WV2CrN4 (P-3m1)

This crystal was built from WMo2CrN4 (P-3m1; itself made from MoN by substitution) by replacing Mo by V.

PBE: plane-wave DFT (VASP), gave the structure
SevenNet-0: machine-learned potential, relaxed for itself

Computing times, on virtual CPUs of a shared server
Method | k-points | Work | Runs | Total CPU time
PBE (VASP) | 16×16×4 | 5 cells of 8 atoms, relaxed | 36 | 4.3 h
SevenNet-0 | n/a | 5 cells of 8 atoms, relaxed, some with phonons and elastic constants | 113 | 0.7 min
This crystal was computed as one of a series. A total includes any relaxation, mostly from another method's geometry, and further runs for band edges, spin states, other properties or references, whose cells and meshes can differ.

The properties listed below are for a state with no moment on Cr. The density of states is a broadened average over interpolated bands, and can be 20% or more from the value at the Fermi level itself.

data_WV2CrN4
_symmetry_space_group_name_H-M 'P-3m1'
_symmetry_Int_Tables_number 164
_cell_length_a 2.767
_cell_length_b 2.767
_cell_length_c 10.773
_cell_angle_alpha 90
_cell_angle_beta 90
_cell_angle_gamma 120
loop_
_atom_site_label
_atom_site_fract_x
_atom_site_fract_y
_atom_site_fract_z
N1 0.6667 0.3333 0.3803
N2 0.6667 0.3333 0.1381
Cr1 0 0 0.5
V1 0 0 0.2602
W1 0 0 0

Property | PBE | SevenNet-0
Formation energy (eV/atom) | −0.774 | −0.722
Volume per atom (Å³) | 8.93 | 9.14
Bulk modulus (GPa) | n/a | 281
Density of states at E_F (states/eV per atom) | 0.39 | n/a

It has no band gap in PBE, and the states at the Fermi level are mainly Cr d and V d.

At 0 K, SevenNet-0 finds it unstable, with imaginary vibration at the zone centre (down to 92i cm⁻¹).